Relaxed structures: RbSmSe2

Films of RbSmSe2 with (11-20) faces were cut to different thicknesses. Each has the bulk's composition, and bare surfaces. The in-plane lattice was held at the bulk's, and all atoms relaxed.

RbSmSe2 (R-3m), spin-polarized, relaxed in PBEsol (our DFT code):
{"group": "R-3m", "cell": {"a": 4.3, "c": 23.372}, "sites": [["Rb", "3a", 0, 0, 0], ["Se", "6c", 0, 0, 0.2323], ["Sm", "3b", 0, 0, 0.5]]}

RbSmSe2 (R-3m), spin-polarized, relaxed in r2SCAN (VASP):
{"group": "R-3m", "cell": {"a": 4.374, "c": 23.599}, "sites": [["Rb", "3a", 0, 0, 0], ["Se", "6c", 0, 0, 0.2323], ["Sm", "3b", 0, 0, 0.5]]}

The (11-20) surface of RbSmSe2 (R-3m), 4.3 Å film, spin-polarized, relaxed in PBEsol (our DFT code):
8
Lattice="8.1768 -0.0003 0 -2.2607 7.0959 0 0 0 15.1497" pbc="T T F"
Rb -1.13 3.548 6.313
Se 1.853 1.584 6.477
Se 4.063 5.512 6.477
Sm 4.088 0 7.076
Sm 2.958 3.548 8.074
Se 5.193 1.964 8.673
Se 0.723 5.132 8.673
Rb 0 0 8.837

The (11-20) surface of RbSmSe2 (R-3m), 4.3 Å film, spin-polarized, relaxed in r2SCAN (VASP):
8
Lattice="8.2625 -0.0179 0 -2.2997 7.2182 0 0 0 15.1497" pbc="T T F"
Rb -1.15 3.609 6.272
Se 1.878 1.571 6.454
Se 4.084 5.629 6.454
Sm 4.131 -0.009 7.147
Sm 2.981 3.6 8.002
Se 5.234 2.02 8.696
Se 0.729 5.18 8.696
Rb 0 0 8.877
